Relaxed structures: Ru2Pt3

Biaxial strain was applied to Ru2Pt3 in the (0001) plane. Positive strain is tensile. Indices refer to the conventional cell of the ordered crystal (R-3m). On the cubic axes of the simpler crystal in which Ru and Pt aren't told apart, (0001) is of the type {111}. The atoms and the rest of the lattice relaxed, so that the only stress is the imposed one.

Ru2Pt3 (R-3m), relaxed in BEEF-vdW (VASP):
{"group": "R-3m", "cell": {"a": 2.759, "c": 34.433}, "sites": [["Pt", "3a", 0, 0, 0], ["Pt", "6c", 0, 0, 0.4033], ["Ru", "6c", 0, 0, 0.1967]]}

Ru2Pt3 (R-3m), relaxed in HSE06 (our DFT code):
{"group": "R-3m", "cell": {"a": 2.707, "c": 34.007}, "sites": [["Pt", "3a", 0, 0, 0], ["Pt", "6c", 0, 0, 0.4035], ["Ru", "6c", 0, 0, 0.1963]]}

Ru2Pt3 (R-3m), +0.8% biaxial strain in the (0001) plane, relaxed in r2SCAN (our DFT code):
{"group": "R-3m", "cell": {"a": 2.746, "c": 33.866}, "sites": [["Pt", "3a", 0, 0, 0], ["Pt", "6c", 0, 0, 0.4031], ["Ru", "6c", 0, 0, 0.1968]]}

Ru2Pt3 (R-3m), +0.8% biaxial strain in the (0001) plane, relaxed in PBEsol (our DFT code):
{"group": "R-3m", "cell": {"a": 2.735, "c": 33.606}, "sites": [["Pt", "3a", 0, 0, 0], ["Pt", "6c", 0, 0, 0.4029], ["Ru", "6c", 0, 0, 0.197]]}

Ru2Pt3 (R-3m), +0.8% biaxial strain in the (0001) plane, relaxed in BEEF-vdW (VASP):
{"group": "R-3m", "cell": {"a": 2.781, "c": 34.239}, "sites": [["Pt", "3a", 0, 0, 0], ["Pt", "6c", 0, 0, 0.4032], ["Ru", "6c", 0, 0, 0.1968]]}

Ru2Pt3 (R-3m), +0.8% biaxial strain in the (0001) plane, relaxed in HSE06 (our DFT code):
{"group": "R-3m", "cell": {"a": 2.729, "c": 33.784}, "sites": [["Pt", "3a", 0, 0, 0], ["Pt", "6c", 0, 0, 0.4033], ["Ru", "6c", 0, 0, 0.1965]]}

Ru2Pt3 (R-3m), +1.6% biaxial strain in the (0001) plane, relaxed in r2SCAN (our DFT code):
{"group": "R-3m", "cell": {"a": 2.768, "c": 33.66}, "sites": [["Pt", "3a", 0, 0, 0], ["Pt", "6c", 0, 0, 0.4029], ["Ru", "6c", 0, 0, 0.1969]]}

Ru2Pt3 (R-3m), +1.6% biaxial strain in the (0001) plane, relaxed in PBEsol (our DFT code):
{"group": "R-3m", "cell": {"a": 2.757, "c": 33.412}, "sites": [["Pt", "3a", 0, 0, 0], ["Pt", "6c", 0, 0, 0.4028], ["Ru", "6c", 0, 0, 0.1972]]}

Ru2Pt3 (R-3m), +1.6% biaxial strain in the (0001) plane, relaxed in BEEF-vdW (VASP):
{"group": "R-3m", "cell": {"a": 2.803, "c": 34.047}, "sites": [["Pt", "3a", 0, 0, 0], ["Pt", "6c", 0, 0, 0.4031], ["Ru", "6c", 0, 0, 0.1969]]}

Ru2Pt3 (R-3m), +1.6% biaxial strain in the (0001) plane, relaxed in HSE06 (our DFT code):
{"group": "R-3m", "cell": {"a": 2.75, "c": 33.577}, "sites": [["Pt", "3a", 0, 0, 0], ["Pt", "6c", 0, 0, 0.4032], ["Ru", "6c", 0, 0, 0.1967]]}

Ru2Pt3 (R-3m), +2.4% biaxial strain in the (0001) plane, relaxed in r2SCAN (our DFT code):
{"group": "R-3m", "cell": {"a": 2.79, "c": 33.457}, "sites": [["Pt", "3a", 0, 0, 0], ["Pt", "6c", 0, 0, 0.4028], ["Ru", "6c", 0, 0, 0.1971]]}

Ru2Pt3 (R-3m), +2.4% biaxial strain in the (0001) plane, relaxed in PBEsol (our DFT code):
{"group": "R-3m", "cell": {"a": 2.778, "c": 33.219}, "sites": [["Pt", "3a", 0, 0, 0], ["Pt", "6c", 0, 0, 0.4026], ["Ru", "6c", 0, 0, 0.1973]]}

Ru2Pt3 (R-3m), +2.4% biaxial strain in the (0001) plane, relaxed in BEEF-vdW (VASP):
{"group": "R-3m", "cell": {"a": 2.825, "c": 33.857}, "sites": [["Pt", "3a", 0, 0, 0], ["Pt", "6c", 0, 0, 0.4029], ["Ru", "6c", 0, 0, 0.197]]}

Ru2Pt3 (R-3m), +2.4% biaxial strain in the (0001) plane, relaxed in r2SCAN+SOC (our DFT code):
{"group": "R-3m", "cell": {"a": 2.79, "c": 33.426}, "sites": [["Pt", "3a", 0, 0, 0], ["Pt", "6c", 0, 0, 0.4027], ["Ru", "6c", 0, 0, 0.1971]]}

Ru2Pt3 (R-3m), +2.4% biaxial strain in the (0001) plane, relaxed in HSE06 (our DFT code):
{"group": "R-3m", "cell": {"a": 2.772, "c": 33.38}, "sites": [["Pt", "3a", 0, 0, 0], ["Pt", "6c", 0, 0, 0.403], ["Ru", "6c", 0, 0, 0.1968]]}

Ru2Pt3 (R-3m), +2.4% biaxial strain in the (0001) plane, other dimensions held, relaxed in r2SCAN (our DFT code):
{"group": "R-3m", "cell": {"a": 2.79, "c": 34.073}, "sites": [["Pt", "3a", 0, 0, 0], ["Pt", "6c", 0, 0, 0.4032], ["Ru", "6c", 0, 0, 0.1967]]}

Ru2Pt3 (R-3m), +2.4% biaxial strain in the (0001) plane, other dimensions held, relaxed in PBEsol (our DFT code):
{"group": "R-3m", "cell": {"a": 2.778, "c": 33.802}, "sites": [["Pt", "3a", 0, 0, 0], ["Pt", "6c", 0, 0, 0.403], ["Ru", "6c", 0, 0, 0.197]]}

Ru2Pt3 (R-3m), +2.4% biaxial strain in the (0001) plane, other dimensions held, relaxed in BEEF-vdW (VASP):
{"group": "R-3m", "cell": {"a": 2.825, "c": 34.433}, "sites": [["Pt", "3a", 0, 0, 0], ["Pt", "6c", 0, 0, 0.4033], ["Ru", "6c", 0, 0, 0.1967]]}

Ru2Pt3 (R-3m), +2.4% biaxial strain in the (0001) plane, other dimensions held, relaxed in HSE06 (our DFT code):
{"group": "R-3m", "cell": {"a": 2.772, "c": 34.008}, "sites": [["Pt", "3a", 0, 0, 0], ["Pt", "6c", 0, 0, 0.4034], ["Ru", "6c", 0, 0, 0.1964]]}
